Relaxed structures: SiC

In strained SiC, one C atom in 16 (site 2 of 2) was replaced by B, N or P. All runs used one cell of 32 atoms, in which the atoms and the lattice normal to the strained plane relaxed.

SiC (P63mc), under -1% of biaxial strain in the (0001) plane, relaxed in PBE (VASP):
{"group": "P6_3mc", "cell": {"a": 3.063, "c": 10.148}, "sites": [["C", "2a", 0, 0, 0.0007], ["C", "2b", "1/3", "2/3", 0.7501], ["Si", "2a", 0, 0, 0.1876], ["Si", "2b", "1/3", "2/3", 0.9376]]}

B substituting for C (site 2 of 2) in SiC (P63mc), under -1% of biaxial strain in the (0001) plane, 1 in 16, relaxed in PBE (VASP):
{"group": "P3m1", "cell": {"a": 6.126, "c": 10.24}, "sites": [["B", "1a", 0, 0, 0.5048], ["C", "1a", 0, 0, 0.0014], ["C", "1b", "1/3", "2/3", 0.7503], ["C", "1c", "2/3", "1/3", 0.2495], ["C", "3d", 0.0002, 0.5001, 0.0011], ["C", "3d", 0.168, 0.336, 0.2481], ["C", "3d", 0.336, 0.168, 0.7534], ["C", "3d", 0.5005, 0.001, 0.5012], ["Si", "1a", 0, 0, 0.1874], ["Si", "1a", 0, 0, 0.6934], ["Si", "1b", "1/3", "2/3", 0.9374], ["Si", "1c", "2/3", "1/3", 0.4362], ["Si", "3d", 0.0001, 0.5, 0.1855], ["Si", "3d", 0.1696, 0.3392, 0.4332], ["Si", "3d", 0.3345, 0.1672, 0.9383], ["Si", "3d", 0.5003, 0.0006, 0.6883]]}

N substituting for C (site 2 of 2) in SiC (P63mc), under -1% of biaxial strain in the (0001) plane, 1 in 16, spin-polarized, relaxed in PBE (VASP):
{"group": "P3m1", "cell": {"a": 6.126, "c": 10.129}, "sites": [["C", "1a", 0, 0, 0.0003], ["C", "1b", "1/3", "2/3", 0.7501], ["C", "1c", "2/3", "1/3", 0.251], ["C", "3d", 0.1659, 0.3319, 0.2511], ["C", "3d", 0.3322, 0.1661, 0.7489], ["C", "3d", 0.5001, 0.0001, 0.0004], ["C", "3d", 0.5005, 0.001, 0.5014], ["N", "1a", 0, 0, 0.5008], ["Si", "1a", 0, 0, 0.1867], ["Si", "1a", 0, 0, 0.6896], ["Si", "1b", "1/3", "2/3", 0.9378], ["Si", "1c", "2/3", "1/3", 0.4383], ["Si", "3d", 0.1705, 0.3411, 0.4364], ["Si", "3d", 0.333, 0.1665, 0.9375], ["Si", "3d", 0.5002, 0.0003, 0.6879], ["Si", "3d", 0.5002, 0.0005, 0.1876]]}

P substituting for C (site 2 of 2) in SiC (P63mc), under -1% of biaxial strain in the (0001) plane, 1 in 16, relaxed in PBE (VASP):
{"group": "P3m1", "cell": {"a": 6.126, "c": 10.326}, "sites": [["C", "1a", 0, 0, 0.0012], ["C", "1b", "1/3", "2/3", 0.7504], ["C", "1c", "2/3", "1/3", 0.2501], ["C", "3d", 0.0003, 0.5002, 0.0009], ["C", "3d", 0.1681, 0.3363, 0.2453], ["C", "3d", 0.3378, 0.1689, 0.7557], ["C", "3d", 0.503, 0.0059, 0.5035], ["P", "1a", 0, 0, 0.5004], ["Si", "1a", 0, 0, 0.1868], ["Si", "1a", 0, 0, 0.7116], ["Si", "1b", "1/3", "2/3", 0.9367], ["Si", "1c", "2/3", "1/3", 0.4375], ["Si", "3d", 0.1894, 0.3787, 0.4269], ["Si", "3d", 0.3352, 0.1676, 0.9399], ["Si", "3d", 0.5006, 0.0012, 0.184], ["Si", "3d", 0.5006, 0.0013, 0.6882]]}
